Relaxed structures: Li

In pure Li, a fraction x of the Li atoms was replaced by Ag. Every composition used one cell of 4 atoms, and the atoms and the lattice relaxed.

Li (Fm-3m), relaxed in PBEsol (VASP):
{"group": "Fm-3m", "cell": {"a": 4.308}, "sites": [["Li", "4a", 0, 0, 0]]}

Li (Fm-3m), relaxed in PBE+D3(BJ) (GPAW):
{"group": "Fm-3m", "cell": {"a": 4.185}, "sites": [["Li", "4a", 0, 0, 0]]}

Li (Fm-3m), relaxed in LAK (VASP):
{"group": "Fm-3m", "cell": {"a": 4.375}, "sites": [["Li", "4a", 0, 0, 0]]}

Li (Fm-3m), relaxed in revPBE (SIESTA):
{"group": "Fm-3m", "cell": {"a": 4.356}, "sites": [["Li", "4a", 0, 0, 0]]}

Li3Ag (Pm-3m), relaxed in PBEsol (VASP):
{"group": "Pm-3m", "cell": {"a": 4.014}, "sites": [["Ag", "1a", 0, 0, 0], ["Li", "3c", 0, 0.5, 0.5]]}

LiAg (P4/mmm), relaxed in PBEsol (VASP):
{"group": "P4/mmm", "cell": {"a": 3.1, "c": 3.121}, "sites": [["Ag", "1a", 0, 0, 0], ["Li", "1d", 0.5, 0.5, 0.5]]}

LiAg (P4/mmm), relaxed in PBE+D3(BJ) (GPAW):
{"group": "P4/mmm", "cell": {"a": 3.068, "c": 3.127}, "sites": [["Ag", "1a", 0, 0, 0], ["Li", "1d", 0.5, 0.5, 0.5]]}

LiAg (P4/mmm), relaxed in LAK (VASP):
{"group": "P4/mmm", "cell": {"a": 3.177, "c": 3.407}, "sites": [["Ag", "1a", 0, 0, 0], ["Li", "1d", 0.5, 0.5, 0.5]]}

LiAg (P4/mmm), relaxed in revPBE (SIESTA):
{"group": "P4/mmm", "cell": {"a": 3.184, "c": 3.276}, "sites": [["Ag", "1a", 0, 0, 0], ["Li", "1d", 0.5, 0.5, 0.5]]}

Ag (Fm-3m), relaxed in PBE+D3(BJ) (GPAW):
{"group": "Fm-3m", "cell": {"a": 4.069}, "sites": [["Ag", "4a", 0, 0, 0]]}
